Trigonal Cd4HgTe5 from first principles

The starting structure is that of CdTe (F-43m), with 1/5 of the Cd replaced by Hg in one ordered arrangement.

Method
PBEsol: plane-wave DFT (VASP), gave the structure
r2SCANh: hybrid DFT (VASP), at the PBEsol geometry
PET-OMat-S: machine-learned potential, relaxed for itself

Computing times, on virtual CPUs of a shared server
Method | k-points | One run
PBEsol (VASP) | 6×6×6 | 2.8 min on 4 CPUs
r2SCAN+rVV10 (VASP) | 6×6×6 | 24 min on 8 CPUs
r2SCANh (VASP) | 3×3×3 | 7.2 min on 16 CPUs
PET-OMat-S | n/a | under 1 s on 1 CPU
One run is the wall time to compute the 10-atom cell from scratch, at fixed geometry with those k-points, plus any analysis of its bands, orbitals and charges, which differs between methods.

Spin-orbit coupling is left out of the properties listed below, though the crystal holds Hg and Te.

Structure
The crystal is trigonal (R3m). Its primitive cell in extended XYZ format, in Å:
10
Lattice="4.5982 0 0 2.2991 -3.9821 0 -2.2991 1.3274 -18.7338" pbc="T T T"
Cd 0 0 -0.001
Cd 2.299 -1.327 -3.744
Cd 4.598 -2.655 -7.486
Cd 2.299 -1.327 -14.987
Te 0 0 -2.813
Te 2.299 -1.327 -6.556
Te 4.598 -2.655 -10.297
Te 0 0 -14.06
Te 2.299 -1.327 -17.803
Hg 0 0 -11.24

Cd has 4 Te at 2.81 to 2.82 Å; Hg has 4 Te at 2.82 Å.

Stability
At 0 K, PET-OMat-S finds no imaginary vibration in a supercell of 40 atoms.

Properties
Method | Band gap (eV) | Formation energy (eV/atom) | Volume per atom (Å³) | Bulk modulus (GPa)
PBEsol | 0.19 | −0.329 | 34.30 | n/a
r2SCANh | 1.10 | n/a | n/a | n/a
PET-OMat-S | n/a | −0.400 | 36.50 | 34

The PBEsol gap is so narrow that the bands may be crossed or inverted.

Experiment
The measured band gap is 1.05 eV at 300 K (Kosyachenko et al., 2007; on samples of about this composition whose sites are disordered), while r2SCANh gives 1.10 eV.